Relaxed structures: AlB3N2P2

In AlB3N2P2, every Al atom was replaced by Ga or In. Each began in the structure of AlB3N2P2, and the atoms and the lattice relaxed within its symmetry.

AlB3N2P2 (Pmm2), unstable to distortion according to a learned potential, relaxed in PBE+D3(BJ) (VASP):
{"group": "Pmm2", "cell": {"a": 3.019, "b": 6.547, "c": 5.348}, "sites": [["Al", "1b", 0, 0.5, 0.9868], ["B", "1a", 0, 0, 0.9313], ["B", "1c", 0.5, 0, 0.5147], ["B", "1d", 0.5, 0.5, 0.5665], ["N", "1a", 0, 0, 0.6483], ["N", "1d", 0.5, 0.5, 0.8272], ["P", "1b", 0, 0.5, 0.386], ["P", "1c", 0.5, 0, 0.1393]]}

AlB3N2P2 (Pmm2), unstable to distortion according to a learned potential, relaxed in LDA (GPAW):
{"group": "Pmm2", "cell": {"a": 2.999, "b": 6.496, "c": 5.325}, "sites": [["Al", "1b", 0, 0.5, 0.9875], ["B", "1a", 0, 0, 0.9297], ["B", "1c", 0.5, 0, 0.5156], ["B", "1d", 0.5, 0.5, 0.5673], ["N", "1a", 0, 0, 0.6475], ["N", "1d", 0.5, 0.5, 0.827], ["P", "1b", 0, 0.5, 0.3866], ["P", "1c", 0.5, 0, 0.1389]]}

GaB3N2P2 (Pmm2), unstable to distortion according to a learned potential, relaxed in PBE+D3(BJ) (VASP) (doubtful):
{"group": "Pmm2", "cell": {"a": 3.033, "b": 6.701, "c": 5.352}, "sites": [["B", "1a", 0, 0, 0.9309], ["B", "1c", 0.5, 0, 0.5139], ["B", "1d", 0.5, 0.5, 0.5634], ["Ga", "1b", 0, 0.5, 0.9952], ["N", "1a", 0, 0, 0.6479], ["N", "1d", 0.5, 0.5, 0.8222], ["P", "1b", 0, 0.5, 0.3879], ["P", "1c", 0.5, 0, 0.1387]]}

GaB3N2P2 (Pmm2), unstable to distortion according to a learned potential, relaxed in LDA (GPAW):
{"group": "Pmm2", "cell": {"a": 3.025, "b": 6.571, "c": 5.356}, "sites": [["B", "1a", 0, 0, 0.9292], ["B", "1c", 0.5, 0, 0.5151], ["B", "1d", 0.5, 0.5, 0.563], ["Ga", "1b", 0, 0.5, 0.9982], ["N", "1a", 0, 0, 0.6477], ["N", "1d", 0.5, 0.5, 0.8184], ["P", "1b", 0, 0.5, 0.3906], ["P", "1c", 0.5, 0, 0.1378]]}

InB3N2P2 (Pmm2), unstable to distortion according to a learned potential, relaxed in PBE+D3(BJ) (VASP):
{"group": "Pmm2", "cell": {"a": 3.116, "b": 6.56, "c": 5.615}, "sites": [["B", "1a", 0, 0, 0.9255], ["B", "1c", 0.5, 0, 0.5151], ["B", "1d", 0.5, 0.5, 0.5616], ["In", "1b", 0, 0.5, 0.0095], ["N", "1a", 0, 0, 0.6503], ["N", "1d", 0.5, 0.5, 0.803], ["P", "1b", 0, 0.5, 0.405], ["P", "1c", 0.5, 0, 0.1299]]}

InB3N2P2 (Pmm2), unstable to distortion according to a learned potential, relaxed in LDA (GPAW):
{"group": "Pmm2", "cell": {"a": 3.083, "b": 6.469, "c": 5.569}, "sites": [["B", "1a", 0, 0, 0.9241], ["B", "1c", 0.5, 0, 0.5164], ["B", "1d", 0.5, 0.5, 0.5626], ["In", "1b", 0, 0.5, 0.0091], ["N", "1a", 0, 0, 0.6491], ["N", "1d", 0.5, 0.5, 0.8047], ["P", "1b", 0, 0.5, 0.4041], ["P", "1c", 0.5, 0, 0.1299]]}
